Relaxed structures: Sc3Au3Ga8

One point defect at a time was put into Sc3Au3Ga8: Sc vacancy (18-fold site); Au vacancy (10-fold site). The perfect cell has 28 atoms. Its lattice was held, and the atoms relaxed.

Sc3Au3Ga8 (C2/m), relaxed in PBE (GPAW):
{"group": "C2/m", "cell": {"a": 12.956, "b": 9.971, "c": 4.178, "beta": 108.81}, "sites": [["Au", "2c", 0, 0, 0.5], ["Au", "4g", 0, 0.2039, 0], ["Ga", "8j", 0.1423, 0.2131, 0.6425], ["Ga", "8j", 0.1581, 0.3769, 0.1586], ["Sc", "2d", 0, 0.5, 0.5], ["Sc", "4i", 0.1945, 0, 0.1942]]}

A neutral Sc vacancy (18-fold site) in Sc3Au3Ga8 (C2/m), 28-atom cell, relaxed in PBE (GPAW):
{"group": "C2/m", "cell": {"a": 12.956, "b": 9.971, "c": 8.356, "beta": 108.81}, "sites": [["Au", "2a", 0, 0, 0], ["Au", "2c", 0, 0, 0.5], ["Au", "8j", 0.001, 0.1972, 0.7461], ["Ga", "8j", 0.1433, 0.2144, 0.0719], ["Ga", "8j", 0.1462, 0.2173, 0.5717], ["Ga", "8j", 0.154, 0.3767, 0.321], ["Ga", "8j", 0.1556, 0.3767, 0.8319], ["Sc", "2d", 0, 0.5, 0.5], ["Sc", "4i", 0.198, 0, 0.8505], ["Sc", "4i", 0.1984, 0, 0.348]]}

A neutral Au vacancy (10-fold site) in Sc3Au3Ga8 (C2/m), 28-atom cell, relaxed in PBE (GPAW):
27
Lattice="2.089 4.9857 -6.132 2.089 -4.9857 -6.132 -8.3561 0 0" pbc="T T T"
Sc -4.13 -0.029 -9.921
Sc -0.042 -0.013 -9.896
Ga -2.085 -1.181 -8.094
Ga 2.079 -1.224 -8.119
Ga 2.105 1.257 -8.15
Ga -0.005 -2.891 -8.013
Ga -4.176 -2.844 -7.824
Ga -0.066 2.839 -7.809
Ga -4.096 2.874 -7.787
Ga -2.089 1.337 -7.635
Au -0.035 4.946 -6.152
Au -2.089 -2.978 -6.132
Au 2.089 -2.928 -6.132
Sc -4.261 -0.059 -6.14
Sc 0.083 -0.059 -6.124
Au 2.089 2.902 -6.132
Au -4.144 4.946 -6.112
Ga -2.089 1.337 -4.629
Ga -4.112 2.839 -4.456
Ga -0.082 2.874 -4.477
Ga -0.002 -2.844 -4.44
Ga -4.173 -2.891 -4.251
Ga -2.093 -1.181 -4.17
Ga -6.257 -1.224 -4.145
Ga -6.283 1.257 -4.115
Sc -4.136 -0.013 -2.368
Sc -0.048 -0.029 -2.343
